Relaxed structures: V2MnPd8

The outermost plane of Pd on both faces of a (100) film of V2MnPd8 was replaced by Ni, Ag or Au. The film has 22 atoms in its cell. They relaxed, at the in-plane lattice that an earlier step gave it.

A (100) film of V2MnPd8, about 13 Å thick (on the ordered crystal's own axes), spin-polarized, relaxed in PBEsol (doubtful):
22
Lattice="6.1134 0 0 0 3.8657 0 0 0 25.4823" pbc="T T F"
V 1.106 0 6.821
Pd 5.463 1.933 6.993
Pd 3.548 0 7.443
Pd 1.738 1.933 8.175
Pd 5.945 0 8.898
Mn 4.167 1.933 9.384
Pd 2.383 0 10.027
Pd 0.474 1.933 10.784
Pd 4.827 0 11.364
Pd 2.968 1.933 11.819
V 1.172 0 12.358
V 5.242 1.933 13.124
Pd 3.446 0 13.663
Pd 1.587 1.933 14.118
Pd 5.94 0 14.698
Pd 4.031 1.933 15.455
Mn 2.247 0 16.099
Pd 0.469 1.933 16.584
Pd 4.677 0 17.307
Pd 2.867 1.933 18.039
Pd 0.951 0 18.489
V 5.308 1.933 18.661

A (100) film of V2MnPd8, about 13 Å thick (on the ordered crystal's own axes), spin-polarized, relaxed in r2SCAN (doubtful):
22
Lattice="6.1134 0 0 0 3.8657 0 0 0 25.4823" pbc="T T F"
V 1.028 0 6.557
Pd 5.371 1.933 6.818
Pd 3.5 0 7.331
Pd 1.67 1.933 8.073
Pd 5.891 0 8.803
Mn 4.108 1.933 9.274
Pd 2.32 0 9.957
Pd 0.466 1.933 10.706
Pd 4.792 0 11.311
Pd 2.951 1.933 11.803
V 1.134 0 12.404
V 5.28 1.933 13.078
Pd 3.464 0 13.68
Pd 1.622 1.933 14.171
Pd 5.949 0 14.777
Pd 4.094 1.933 15.525
Mn 2.307 0 16.208
Pd 0.523 1.933 16.679
Pd 4.744 0 17.409
Pd 2.915 1.933 18.151
Pd 1.043 0 18.664
V 5.386 1.933 18.925

A (100) film of V2MnPd8, about 13 Å thick (on the ordered crystal's own axes), with Ni for the outermost Pd, spin-polarized, relaxed in PBEsol (doubtful):
22
Lattice="6.1134 0 0 0 3.8657 0 0 0 24.8406" pbc="T T F"
V 0.946 0 6.49
Ni 5.556 1.933 6.939
Pd 3.666 0 7.159
Pd 1.818 1.933 7.785
Pd 5.972 0 8.615
Mn 4.175 1.933 9.063
Pd 2.394 0 9.692
Pd 0.48 1.933 10.467
Pd 4.834 0 11.062
Pd 2.968 1.933 11.495
V 1.189 0 12.031
V 5.226 1.933 12.809
Pd 3.446 0 13.346
Pd 1.581 1.933 13.779
Pd 5.934 0 14.373
Pd 4.02 1.933 15.148
Mn 2.239 0 15.777
Pd 0.442 1.933 16.226
Pd 4.596 0 17.056
Pd 2.748 1.933 17.682
Ni 0.858 0 17.901
V 5.469 1.933 18.35

A (100) film of V2MnPd8, about 13 Å thick (on the ordered crystal's own axes), with Ni for the outermost Pd, spin-polarized, relaxed in r2SCAN (doubtful):
22
Lattice="6.1134 0 0 0 3.8657 0 0 0 24.8406" pbc="T T F"
V 0.925 0 6.248
Ni 5.417 1.933 6.764
Pd 3.589 0 7.008
Pd 1.661 1.933 7.694
Pd 5.903 0 8.495
Mn 4.085 1.933 8.979
Pd 2.322 0 9.619
Pd 0.469 1.933 10.384
Pd 4.792 0 10.994
Pd 2.951 1.933 11.481
V 1.134 0 12.082
V 5.281 1.933 12.758
Pd 3.464 0 13.359
Pd 1.622 1.933 13.846
Pd 5.945 0 14.457
Pd 4.092 1.933 15.221
Mn 2.329 0 15.861
Pd 0.511 1.933 16.346
Pd 4.754 0 17.146
Pd 2.825 1.933 17.832
Ni 0.997 0 18.077
V 5.49 1.933 18.592

A (100) film of V2MnPd8, about 13 Å thick (on the ordered crystal's own axes), with Ag for the outermost Pd, spin-polarized, relaxed in PBEsol (doubtful):
22
Lattice="6.1134 0 0 0 3.8657 0 0 0 24.8406" pbc="T T F"
V 1.272 0 6.44
Ag 5.382 1.933 6.565
Pd 3.575 0 7.19
Pd 1.722 1.933 7.869
Pd 5.972 0 8.526
Mn 4.171 1.933 9.105
Pd 2.376 0 9.722
Pd 0.474 1.933 10.448
Pd 4.832 0 11.021
Pd 2.961 1.933 11.509
V 1.161 0 12.044
V 5.253 1.933 12.797
Pd 3.453 0 13.332
Pd 1.582 1.933 13.819
Pd 5.941 0 14.393
Pd 4.039 1.933 15.119
Mn 2.243 0 15.735
Pd 0.442 1.933 16.314
Pd 4.692 0 16.972
Pd 2.839 1.933 17.651
Ag 1.033 0 18.275
V 5.143 1.933 18.401

A (100) film of V2MnPd8, about 13 Å thick (on the ordered crystal's own axes), with Ag for the outermost Pd, spin-polarized, relaxed in r2SCAN (doubtful):
22
Lattice="6.1134 0 0 0 3.8657 0 0 0 24.8406" pbc="T T F"
V 1.227 0 6.139
Ag 5.298 1.933 6.413
Pd 3.518 0 7.102
Pd 1.653 1.933 7.756
Pd 5.916 0 8.419
Mn 4.102 1.933 9.018
Pd 2.305 0 9.656
Pd 0.459 1.933 10.365
Pd 4.792 0 10.966
Pd 2.94 1.933 11.497
V 1.125 0 12.092
V 5.29 1.933 12.748
Pd 3.474 0 13.344
Pd 1.622 1.933 13.875
Pd 5.955 0 14.476
Pd 4.109 1.933 15.184
Mn 2.312 0 15.823
Pd 0.498 1.933 16.421
Pd 4.762 0 17.085
Pd 2.897 1.933 17.739
Ag 1.116 0 18.427
V 5.187 1.933 18.702

A (100) film of V2MnPd8, about 13 Å thick (on the ordered crystal's own axes), with Au for the outermost Pd, spin-polarized, relaxed in PBEsol (doubtful):
22
Lattice="6.1134 0 0 0 3.8657 0 0 0 24.8406" pbc="T T F"
V 1.171 0 6.447
Au 5.417 1.933 6.597
Pd 3.552 0 7.118
Pd 1.75 1.933 7.863
Pd 5.965 0 8.565
Mn 4.165 1.933 9.084
Pd 2.389 0 9.709
Pd 0.476 1.933 10.461
Pd 4.831 0 11.035
Pd 2.966 1.933 11.503
V 1.172 0 12.032
V 5.243 1.933 12.808
Pd 3.449 0 13.338
Pd 1.583 1.933 13.805
Pd 5.938 0 14.379
Pd 4.025 1.933 15.132
Mn 2.25 0 15.757
Pd 0.449 1.933 16.275
Pd 4.664 0 16.978
Pd 2.862 1.933 17.723
Au 0.997 0 18.244
V 5.244 1.933 18.394

A (100) film of V2MnPd8, about 13 Å thick (on the ordered crystal's own axes), with Au for the outermost Pd, spin-polarized, relaxed in r2SCAN (doubtful):
22
Lattice="6.1134 0 0 0 3.8657 0 0 0 24.8406" pbc="T T F"
V 1.113 0 6.164
Au 5.333 1.933 6.435
Pd 3.495 0 7.007
Pd 1.676 1.933 7.758
Pd 5.902 0 8.46
Mn 4.099 1.933 8.989
Pd 2.32 0 9.639
Pd 0.463 1.933 10.379
Pd 4.791 0 10.979
Pd 2.947 1.933 11.489
V 1.13 0 12.083
V 5.284 1.933 12.758
Pd 3.467 0 13.352
Pd 1.623 1.933 13.861
Pd 5.951 0 14.462
Pd 4.094 1.933 15.202
Mn 2.315 0 15.852
Pd 0.512 1.933 16.381
Pd 4.738 0 17.082
Pd 2.919 1.933 17.833
Au 1.081 0 18.406
V 5.301 1.933 18.677
